Relaxed structures: PbVO3

Biaxial strain was applied to PbVO3 in the (110) plane. Positive strain is tensile. The atoms and the rest of the lattice relaxed, so that the only stress is the imposed one.

PbVO3 (P4mm), spin-polarized, relaxed in r2SCAN (VASP):
{"group": "P4mm", "cell": {"a": 3.786, "c": 4.767}, "sites": [["O", "1a", 0, 0, 0.3531], ["O", "2c", 0, 0.5, 0.8807], ["Pb", "1b", 0.5, 0.5, 0.5702], ["V", "1a", 0, 0, 0.0053]]}

PbVO3 (P4mm), spin-polarized, relaxed in PBEsol (VASP):
{"group": "P4mm", "cell": {"a": 3.754, "c": 4.713}, "sites": [["O", "1a", 0, 0, 0.3583], ["O", "2c", 0, 0.5, 0.8823], ["Pb", "1b", 0.5, 0.5, 0.5627], ["V", "1a", 0, 0, 0.0043]]}

PbVO3 (P4mm), -0.8% biaxial strain in the (110) plane, spin-polarized, relaxed in r2SCAN (VASP):
{"group": "Cmm2", "cell": {"a": 5.312, "b": 5.371, "c": 4.73}, "sites": [["O", "2a", 0, 0, 0.3564], ["O", "4c", 0.25, 0.25, 0.8808], ["Pb", "2b", 0, 0.5, 0.5666], ["V", "2a", 0, 0, 0.0054]]}

PbVO3 (P4mm), -0.8% biaxial strain in the (110) plane, spin-polarized, relaxed in PBEsol (VASP):
{"group": "Cmm2", "cell": {"a": 5.266, "b": 5.325, "c": 4.675}, "sites": [["O", "2a", 0, 0, 0.3618], ["O", "4c", 0.25, 0.25, 0.8828], ["Pb", "2b", 0, 0.5, 0.5586], ["V", "2a", 0, 0, 0.0041]]}

PbVO3 (P4mm), +0.8% biaxial strain in the (110) plane, spin-polarized, relaxed in r2SCAN (VASP):
{"group": "Cmm2", "cell": {"a": 5.34, "b": 5.397, "c": 4.806}, "sites": [["O", "2a", 0, 0, 0.6503], ["O", "4c", 0.25, 0.25, 0.1194], ["Pb", "2b", 0, 0.5, 0.426], ["V", "2a", 0, 0, 0.9949]]}

PbVO3 (P4mm), +0.8% biaxial strain in the (110) plane, spin-polarized, relaxed in PBEsol (VASP):
{"group": "Cmm2", "cell": {"a": 5.293, "b": 5.351, "c": 4.75}, "sites": [["O", "2a", 0, 0, 0.6451], ["O", "4c", 0.25, 0.25, 0.118], ["Pb", "2b", 0, 0.5, 0.4333], ["V", "2a", 0, 0, 0.9956]]}

PbVO3 (P4mm), +1.6% biaxial strain in the (110) plane, spin-polarized, relaxed in r2SCAN (VASP):
{"group": "Cmm2", "cell": {"a": 5.325, "b": 5.44, "c": 4.844}, "sites": [["O", "2a", 0, 0, 0.6537], ["O", "4c", 0.25, 0.25, 0.1194], ["Pb", "2b", 0, 0.5, 0.4223], ["V", "2a", 0, 0, 0.9951]]}

PbVO3 (P4mm), +1.6% biaxial strain in the (110) plane, spin-polarized, relaxed in PBEsol (VASP):
{"group": "Cmm2", "cell": {"a": 5.279, "b": 5.394, "c": 4.788}, "sites": [["O", "2a", 0, 0, 0.6486], ["O", "4c", 0.25, 0.25, 0.1183], ["Pb", "2b", 0, 0.5, 0.4292], ["V", "2a", 0, 0, 0.9956]]}

PbVO3 (P4mm), +1.6% biaxial strain in the (110) plane, other dimensions held, spin-polarized, relaxed in r2SCAN (VASP):
{"group": "Cmm2", "cell": {"a": 5.355, "b": 5.44, "c": 4.844}, "sites": [["O", "2a", 0, 0, 0.6544], ["O", "4c", 0.25, 0.25, 0.1194], ["Pb", "2b", 0, 0.5, 0.4212], ["V", "2a", 0, 0, 0.9956]]}

PbVO3 (P4mm), +1.6% biaxial strain in the (110) plane, other dimensions held, spin-polarized, relaxed in PBEsol (VASP):
{"group": "Cmm2", "cell": {"a": 5.309, "b": 5.394, "c": 4.788}, "sites": [["O", "2a", 0, 0, 0.6494], ["O", "4c", 0.25, 0.25, 0.1183], ["Pb", "2b", 0, 0.5, 0.4279], ["V", "2a", 0, 0, 0.9961]]}
